PdAu2Cu9 (P-3m1)

This crystal was modelled from AuCu3 (Pm-3m) by replacing 33.3% of the Au by Al in an ordered pattern, then replacing Al by Pd.

r2SCAN: meta-GGA DFT, gave the structure
HSE06: hybrid DFT, relaxed for itself
PBEsol: plane-wave DFT, relaxed for itself
MACE-MPA-0: machine-learned potential, relaxed for itself

Computing times, on virtual CPUs of a shared AMD EPYC server
Method | k-points | One run
r2SCAN | 8×8×6 | 96 s on 1 CPU
PBEsol | 8×8×6 | 68 s on 1 CPU
r2SCAN+SOC | 8×8×6 | 77 s on 4 CPUs
HSE06 | 8×8×6 | 54 s on 16 CPUs
MACE-MPA-0 | n/a | under 1 s on 1 CPU
One run is the wall time to compute the 12-atom cell from scratch, at fixed geometry with those k-points, plus any analysis of its bands, orbitals and charges, which differs between methods.

HSE06 tends to make a metal's bands too wide and its moments too large, so a GGA is often nearer to measurement. The density of states is a broadened average over interpolated bands, and can be 20% or more from the value at the Fermi level itself.

data_PdAu2Cu9
_symmetry_space_group_name_H-M 'P-3m1'
_symmetry_Int_Tables_number 164
_cell_length_a 5.249
_cell_length_b 5.249
_cell_length_c 6.434
_cell_angle_alpha 90
_cell_angle_beta 90
_cell_angle_gamma 120
loop_
_atom_site_label
_atom_site_fract_x
_atom_site_fract_y
_atom_site_fract_z
Cu1 0 0.5 0
Cu2 0.1656 0.3313 0.3304
Pd1 0 0 0
Au1 0.6667 0.3333 0.3337

At 0 K, r2SCAN finds no imaginary vibration at the zone centre.

Formation energy (eV/atom): r2SCAN gives −0.068, HSE06 gives −0.110, PBEsol gives −0.067, MACE-MPA-0 gives −0.058
Volume per atom (Å³): r2SCAN gives 12.79, HSE06 gives 13.18, PBEsol gives 12.59, MACE-MPA-0 gives 13.37
Bulk modulus (GPa): PBEsol gives 175, MACE-MPA-0 gives 138
Density of states within 0.4 eV of E_F (states/eV per atom): r2SCAN gives 0.26, HSE06 gives 0.20, PBEsol gives 0.27
Shear modulus (GPa): PBEsol gives 65, MACE-MPA-0 gives 50
Debye temperature from elasticity (K): PBEsol gives 337, MACE-MPA-0 gives 298

It has no band gap in r2SCAN, and the states at the Fermi level are mainly Cu s and Cu d. It has none in HSE06 either.